Relaxed structures: Cd3Zn4SSe6

The amount of In in Cd3Zn4SSe6 was varied, by putting it in place of one Cd atom (site 1 of 3) in cells of 42 and 28 atoms. In each cell the atoms and the lattice relaxed.

Cd3Zn4SSe6 (Cm), relaxed in r2SCAN+D4:
{"group": "Cm", "cell": {"a": 13.632, "b": 4.074, "c": 12.356, "beta": 95.75}, "sites": [["Cd", "2a", 0.1431, 0, 0.5635], ["Cd", "2a", 0.2256, 0.5, 0.8604], ["Cd", "2a", 0.4942, 0.5, 0.9918], ["S", "2a", 0.3989, 0.5, 0.804], ["Se", "2a", 0.0291, 0, 0.3795], ["Se", "2a", 0.1019, 0.5, 0.6837], ["Se", "2a", 0.1861, 0, 0.9815], ["Se", "2a", 0.2457, 0.5, 0.2584], ["Se", "2a", 0.3318, 0, 0.5329], ["Se", "2a", 0.455, 0, 0.1148], ["Zn", "2a", 0.0681, 0.5, 0.2813], ["Zn", "2a", 0.2837, 0, 0.158], ["Zn", "2a", 0.3586, 0.5, 0.4275], ["Zn", "2a", 0.4281, 0, 0.7126]]}

In substituting for Cd (site 1 of 3) in Cd3Zn4SSe6 (Cm), 11.1% In, relaxed in r2SCAN:
42
Lattice="6.8608 6.1449 0.0072 -6.8608 6.1449 -0.0072 -1.2345 0 12.399" pbc="T T T"
Cd 0.067 4.107 0.11
In -6.798 6.145 0.114
Cd 0.067 8.183 0.11
Se -2.581 4.094 0.224
Se 4.217 6.145 0.231
Se -2.581 8.196 0.224
Cd -3.232 6.145 1.737
Cd 3.59 4.079 1.753
Cd 3.59 8.21 1.753
S 1.141 4.093 2.432
S 1.141 8.197 2.432
S -5.661 6.145 2.507
Zn 0.641 2.065 3.6
Zn 0.644 6.145 3.57
Zn 0.641 10.225 3.6
Se -1.784 2.047 3.92
Se -1.771 6.145 3.923
Se -1.784 10.242 3.92
Cd -2.501 4.1 5.401
Cd 4.359 6.145 5.409
Cd -2.501 8.19 5.401
Se -5.122 4.088 5.807
Se 1.739 6.145 5.794
Se -5.122 8.202 5.807
Zn 1.233 4.103 7.106
Zn -5.626 6.145 7.093
Zn 1.233 8.187 7.106
Se -1.169 4.105 7.678
Se 5.697 6.145 7.684
Se -1.169 8.185 7.678
Zn -1.83 2.052 8.869
Zn -1.837 6.145 8.898
Zn -1.83 10.238 8.869
Se 2.574 4.104 9.197
Se -4.297 6.145 9.191
Se 2.574 8.186 9.197
Zn -4.915 4.092 10.431
Zn 1.893 6.145 10.426
Zn -4.915 8.198 10.431
Se -0.476 2.074 10.939
Se -0.476 10.216 10.939
Se -0.504 6.145 10.963

In substituting for Cd (site 1 of 3) in Cd3Zn4SSe6 (Cm), 11.1% In, relaxed in PBEsol:
42
Lattice="6.8113 6.1087 0.0044 -6.8113 6.1087 -0.0044 -1.2306 0 12.3039" pbc="T T T"
Cd 0.066 4.088 0.116
In -6.747 6.109 0.101
Cd 0.066 8.13 0.116
Se -2.56 4.069 0.231
Se 4.196 6.109 0.238
Se -2.56 8.148 0.231
Cd 3.564 4.054 1.743
Cd -3.218 6.109 1.723
Cd 3.564 8.163 1.743
S 1.135 4.072 2.411
S 1.135 8.146 2.411
S -5.637 6.109 2.465
Zn 0.64 6.109 3.536
Zn 0.634 2.057 3.56
Zn 0.634 10.161 3.56
Se -1.776 2.036 3.896
Se -1.765 6.109 3.891
Se -1.776 10.182 3.896
Cd -2.483 4.078 5.36
Cd 4.325 6.109 5.367
Cd -2.483 8.14 5.36
Se 1.726 6.109 5.747
Se -5.084 4.066 5.757
Se -5.084 8.151 5.757
Zn 1.224 4.077 7.045
Zn -5.585 6.109 7.035
Zn 1.224 8.14 7.045
Se -1.163 4.081 7.621
Se 5.653 6.109 7.624
Se -1.163 8.137 7.621
Zn -1.824 2.039 8.801
Zn -1.827 6.109 8.832
Zn -1.824 10.178 8.801
Se 2.549 4.079 9.127
Se -4.271 6.109 9.123
Se 2.549 8.139 9.127
Zn 1.88 6.109 10.347
Zn -4.882 4.07 10.357
Zn -4.882 8.148 10.357
Se -0.478 2.07 10.862
Se -0.502 6.109 10.888
Se -0.478 10.147 10.862

In substituting for Cd (site 1 of 3) in Cd3Zn4SSe6 (Cm), 11.1% In, relaxed in r2SCAN+D4:
42
Lattice="6.8338 6.1188 0.0073 -6.8338 6.1188 -0.0073 -1.2294 0 12.3553" pbc="T T T"
Cd 0.07 4.088 0.113
In -6.77 6.119 0.119
Cd 0.07 8.149 0.113
Se -2.569 4.076 0.218
Se 4.199 6.119 0.227
Se -2.569 8.162 0.218
Cd 3.577 4.062 1.746
Cd -3.219 6.119 1.727
Cd 3.577 8.176 1.746
S 1.138 4.076 2.426
S 1.138 8.162 2.426
S -5.636 6.119 2.505
Zn 0.64 2.057 3.588
Zn 0.644 6.119 3.557
Zn 0.64 10.18 3.588
Se -1.777 2.039 3.905
Se -1.763 6.119 3.906
Se -1.777 10.199 3.905
Cd -2.492 4.083 5.382
Cd 4.341 6.119 5.393
Cd -2.492 8.155 5.382
Se -5.103 4.07 5.787
Se 1.73 6.119 5.774
Se -5.103 8.167 5.787
Zn 1.228 4.087 7.081
Zn -5.604 6.119 7.066
Zn 1.228 8.151 7.081
Se -1.165 4.088 7.652
Se 5.675 6.119 7.658
Se -1.165 8.149 7.652
Zn -1.823 2.043 8.838
Zn -1.823 10.194 8.838
Zn -1.831 6.119 8.868
Se 2.564 4.087 9.162
Se -4.28 6.119 9.156
Se 2.564 8.15 9.162
Zn -4.896 4.075 10.391
Zn 1.884 6.119 10.385
Zn -4.896 8.163 10.391
Se -0.474 2.066 10.9
Se -0.502 6.119 10.926
Se -0.474 10.172 10.9

In substituting for Cd (site 1 of 3) in Cd3Zn4SSe6 (Cm), 16.7% In, relaxed in r2SCAN:
28
Lattice="-6.8602 2.0482 -0.001 -0.0002 8.1922 0.019 1.237 -4.1247 -12.4599" pbc="T T T"
Cd -5.562 2.011 -12.324
In -5.542 6.067 -12.327
Se -1.349 -0.018 -12.223
Se -1.413 4.091 -12.223
Cd -2.011 -2.049 -10.686
Cd -2.033 2.022 -10.707
S -4.479 2.038 -10.005
S -4.431 6.152 -9.89
Zn -4.972 0.014 -8.818
Zn -4.98 4.075 -8.832
Se -0.536 -2.053 -8.505
Se -0.549 2.026 -8.529
Cd -1.26 -0.008 -7.019
Cd -1.269 4.069 -7.043
Se -3.878 0.007 -6.6
Se -3.886 4.075 -6.614
Zn -4.387 2.044 -5.295
Zn -4.392 6.128 -5.32
Se 0.063 4.068 -4.769
Se 0.068 -0.009 -4.735
Zn -0.604 6.108 -3.56
Zn -0.593 2.04 -3.531
Se -3.052 2.046 -3.201
Se -3.053 6.13 -3.224
Zn -3.689 4.095 -1.957
Zn -3.708 8.172 -1.984
Se -6.11 4.117 -1.453
Se -6.123 8.119 -1.497

In substituting for Cd (site 1 of 3) in Cd3Zn4SSe6 (Cm), 16.7% In, relaxed in PBEsol:
28
Lattice="-6.8151 2.0364 0.0013 -0.0002 8.1447 0.0129 1.2357 -4.0918 -12.3549" pbc="T T T"
Cd -5.523 2.012 -12.208
In -5.503 6.06 -12.241
Se -1.332 -0.014 -12.113
Se -1.395 4.068 -12.11
Cd -2 -2.032 -10.595
Cd -2.016 2.01 -10.611
S -4.443 2.027 -9.921
S -4.41 6.114 -9.835
Zn -4.94 0.016 -8.755
Zn -4.943 4.051 -8.769
Se -0.542 2.015 -8.453
Se -0.535 -2.038 -8.433
Cd -1.249 -0.005 -6.958
Cd -1.256 4.05 -6.986
Se -3.847 0.007 -6.553
Se -3.852 4.056 -6.566
Zn -4.351 2.035 -5.258
Zn -4.357 6.096 -5.282
Se 0.074 -0.004 -4.695
Se 0.067 4.053 -4.73
Zn -0.589 2.035 -3.504
Zn -0.596 6.081 -3.529
Se -3.03 2.036 -3.173
Se -3.029 6.1 -3.199
Zn -3.677 8.128 -1.966
Zn -3.658 4.076 -1.943
Se -6.078 8.073 -1.468
Se -6.064 4.114 -1.438

In substituting for Cd (site 1 of 3) in Cd3Zn4SSe6 (Cm), 16.7% In, relaxed in r2SCAN+D4:
28
Lattice="-6.8326 2.0393 -0.001 -0.0003 8.1561 0.0214 1.2309 -4.1103 -12.4181" pbc="T T T"
Cd -5.538 1.996 -12.277
In -5.519 6.028 -12.276
Se -1.343 -0.019 -12.186
Se -1.409 4.072 -12.185
Cd -2.001 -2.041 -10.652
Cd -2.024 2.012 -10.672
S -4.459 2.029 -9.968
S -4.411 6.126 -9.848
Zn -4.951 0.017 -8.785
Zn -4.959 4.055 -8.801
Se -0.534 -2.045 -8.478
Se -0.547 2.015 -8.502
Cd -1.256 -0.009 -6.993
Cd -1.267 4.048 -7.018
Se -3.864 0.007 -6.576
Se -3.873 4.055 -6.591
Zn -4.37 2.035 -5.275
Zn -4.376 6.1 -5.301
Se 0.061 4.047 -4.752
Se 0.066 -0.01 -4.717
Zn -0.592 2.029 -3.514
Zn -0.605 6.077 -3.548
Se -3.041 2.037 -3.19
Se -3.043 6.101 -3.214
Zn -3.677 4.075 -1.951
Zn -3.694 8.135 -1.98
Se -6.1 8.079 -1.493
Se -6.087 4.093 -1.443

In substituting for Cd (site 1 of 3) in Cd3Zn4SSe6 (Cm), 16.7% In, relaxed in HSE06:
28
Lattice="-6.8946 2.0638 -0.0021 -0.0018 8.2492 0.0044 1.2486 -4.1314 -12.4782" pbc="T T T"
In -5.574 6.165 -12.392
Cd -5.601 2.056 -12.347
Se -1.352 -0.003 -12.222
Se -1.398 4.127 -12.226
Cd -2.018 -2.05 -10.701
Cd -2.038 2.049 -10.718
S -4.494 2.06 -10.042
S -4.467 6.193 -9.974
Zn -5 0.015 -8.854
Zn -5.006 4.111 -8.866
Se -0.545 -2.055 -8.516
Se -0.555 2.051 -8.536
Cd -1.268 4.116 -7.069
Cd -1.262 0.003 -7.038
Se -3.886 0.01 -6.625
Se -3.891 4.113 -6.64
Zn -4.403 2.066 -5.317
Zn -4.408 6.18 -5.341
Se 0.07 0.003 -4.751
Se 0.064 4.113 -4.79
Zn -0.6 6.168 -3.57
Zn -0.597 2.07 -3.549
Se -3.07 2.064 -3.201
Se -3.066 6.18 -3.228
Zn -3.702 4.132 -1.956
Zn -3.724 8.236 -1.98
Se -6.143 4.17 -1.454
Se -6.157 8.188 -1.477
